Relaxed structures: TiO2

Films of TiO2 with (001) faces were cut to different thicknesses. Each has the bulk's composition, and bare surfaces. The in-plane lattice was held at the bulk's, and all atoms relaxed.

The (001) surface of TiO2 (P42/mnm), 4.4 Å film, relaxed in PBEsol (Quantum ESPRESSO):
9
Lattice="4.594 0 0 0 4.594 0 0 0 15.9426" pbc="T T F"
O 3.605 0.989 6.544
O 0.989 3.605 6.544
Ti 2.297 2.297 6.624
Ti 0 0 7.971
O 1.404 1.404 7.971
O 3.19 3.19 7.971
Ti 2.297 2.297 9.318
O 3.605 0.989 9.399
O 0.989 3.605 9.399

The (001) surface of TiO2 (P42/mnm), 7.4 Å film, relaxed in PBEsol (Quantum ESPRESSO):
15
Lattice="4.594 0 0 0 4.594 0 0 0 18.8851" pbc="T T F"
O 3.613 0.981 6.494
O 0.981 3.613 6.494
Ti 2.297 2.297 6.704
Ti 0 0 7.793
O 1.396 1.396 7.974
O 3.198 3.198 7.974
O 3.687 0.907 9.443
Ti 2.297 2.297 9.443
O 0.907 3.687 9.443
O 1.396 1.396 10.911
O 3.198 3.198 10.911
Ti 0 0 11.093
Ti 2.297 2.297 12.181
O 3.613 0.981 12.391
O 0.981 3.613 12.391
